Relaxed structures: HfTiFe4

In HfTiFe4, every Ti atom was replaced by Zr or Ta. Each began in the structure of HfTiFe4, and the atoms and the lattice relaxed within its symmetry.

HfTiFe4 (P-3m1), spin-polarized, relaxed in r2SCAN (doubtful):
{"group": "P-3m1", "cell": {"a": 4.92, "c": 7.973}, "sites": [["Fe", "1a", 0, 0, 0], ["Fe", "1b", 0, 0, 0.5], ["Fe", "6i", 0.1683, 0.3366, 0.746], ["Hf", "2d", "1/3", "2/3", 0.0668], ["Ti", "2d", "1/3", "2/3", 0.445]]}

HfTiFe4 (P-3m1), spin-polarized, relaxed in PBEsol:
{"group": "P-3m1", "cell": {"a": 4.774, "c": 7.792}, "sites": [["Fe", "1a", 0, 0, 0], ["Fe", "1b", 0, 0, 0.5], ["Fe", "6i", 0.1686, 0.3372, 0.7438], ["Hf", "2d", "1/3", "2/3", 0.0709], ["Ti", "2d", "1/3", "2/3", 0.4452]]}

HfZrFe4 (P-3m1), spin-polarized, relaxed in PBEsol:
{"group": "P-3m1", "cell": {"a": 4.877, "c": 7.954}, "sites": [["Fe", "1a", 0, 0, 0], ["Fe", "1b", 0, 0, 0.5], ["Fe", "6i", 0.1676, 0.3351, 0.7518], ["Hf", "2d", "1/3", "2/3", 0.0615], ["Zr", "2d", "1/3", "2/3", 0.4365]]}

HfTaFe4 (P-3m1), spin-polarized, relaxed in r2SCAN:
{"group": "P-3m1", "cell": {"a": 4.915, "c": 8.036}, "sites": [["Fe", "1a", 0, 0, 0], ["Fe", "1b", 0, 0, 0.5], ["Fe", "6i", 0.1682, 0.3365, 0.7461], ["Hf", "2d", "1/3", "2/3", 0.0649], ["Ta", "2d", "1/3", "2/3", 0.4454]]}

HfTaFe4 (P-3m1), spin-polarized, relaxed in PBEsol (doubtful):
{"group": "P-3m1", "cell": {"a": 4.763, "c": 7.868}, "sites": [["Fe", "1a", 0, 0, 0], ["Fe", "1b", 0, 0, 0.5], ["Fe", "6i", 0.1688, 0.3375, 0.7447], ["Hf", "2d", "1/3", "2/3", 0.0685], ["Ta", "2d", "1/3", "2/3", 0.4401]]}

HfZrFe4 (P-3m1), held on the lattice of HfTiFe4, spin-polarized, relaxed in r2SCAN:
{"group": "P-3m1", "cell": {"a": 4.921, "c": 7.974}, "sites": [["Fe", "1a", 0, 0, 0], ["Fe", "1b", 0, 0, 0.5], ["Fe", "6i", 0.1677, 0.3354, 0.752], ["Hf", "2d", "1/3", "2/3", 0.0604], ["Zr", "2d", "1/3", "2/3", 0.4384]]}

HfZrFe4 (P-3m1), held on the lattice of HfTiFe4, spin-polarized, relaxed in PBEsol:
{"group": "P-3m1", "cell": {"a": 4.774, "c": 7.792}, "sites": [["Fe", "1a", 0, 0, 0], ["Fe", "1b", 0, 0, 0.5], ["Fe", "6i", 0.1678, 0.3357, 0.7518], ["Hf", "2d", "1/3", "2/3", 0.0623], ["Zr", "2d", "1/3", "2/3", 0.4363]]}
